Triclinic MgGaAlSe2Te2 from first principles

The starting structure is a calculated one from the Open Quantum Materials Database.

How was it computed?
The geometry is from r2SCAN (our DFT code, 500 eV cutoff). Single-point runs followed with the hybrid HSE06 (our DFT code). Values from PBEsol (our DFT code) follow a separate relaxation.

Computing times, on virtual CPUs of a shared AMD EPYC server
Method | k-points | One run
r2SCAN (our DFT code) | 5×5×5 | 2.6 min on 1 CPU
PBEsol (our DFT code) | 5×5×5 | 81 s on 1 CPU
MS2 (GPAW) | 5×5×5 | not given
DSH (VASP) | 3×3×3 | not given
HSE06 (our DFT code) | 3×3×3 | 70 s on 1 CPU
One run is the wall time to compute the 7-atom cell from scratch, at fixed geometry with those k-points, plus any analysis of its bands, orbitals and charges, which differs between methods. One run of DSH (VASP) leaves out the run for its permittivity.

Spin-orbit coupling is left out of the properties listed below, though the crystal holds Te.

Where are the atoms?
The crystal is triclinic (P1). Its primitive cell in JSON:
{"lattice_angstrom": [[5.9738, -0.0011, -0.0028], [-0.0232, 6.0424, -0.0098], [-2.8978, -2.8579, 5.6579]], "species": ["Mg", "Al", "Ga", "Se", "Se", "Te", "Te"], "fractional": [[0.9994, 0.9996, 0.9985], [0.7256, 0.2276, 0.5019], [0.5, 0.4633, 0.0045], [0.3896, 0.3642, 0.2645], [0.6036, 0.1123, 0.7428], [0.1277, 0.5821, 0.7232], [0.8812, 0.8451, 0.2798]]}

What does the calculation predict?
Band gap (eV): r2SCAN gives 2.19, HSE06 gives 2.58, PBEsol gives 1.69
Formation energy (eV/atom): r2SCAN gives −0.841, PBEsol gives −0.658
Volume per atom (Å³): r2SCAN gives 29.14, PBEsol gives 28.24
Mean static permittivity: r2SCAN gives 8.9, PBEsol gives 10.2
Bulk modulus (GPa): PBEsol gives 31

In r2SCAN the gap is indirect; the valence edge is mainly Te p; the conduction edge is mainly Ga s and Te p.

What is known of its stability?
At 0 K, r2SCAN finds no imaginary vibration at the zone centre.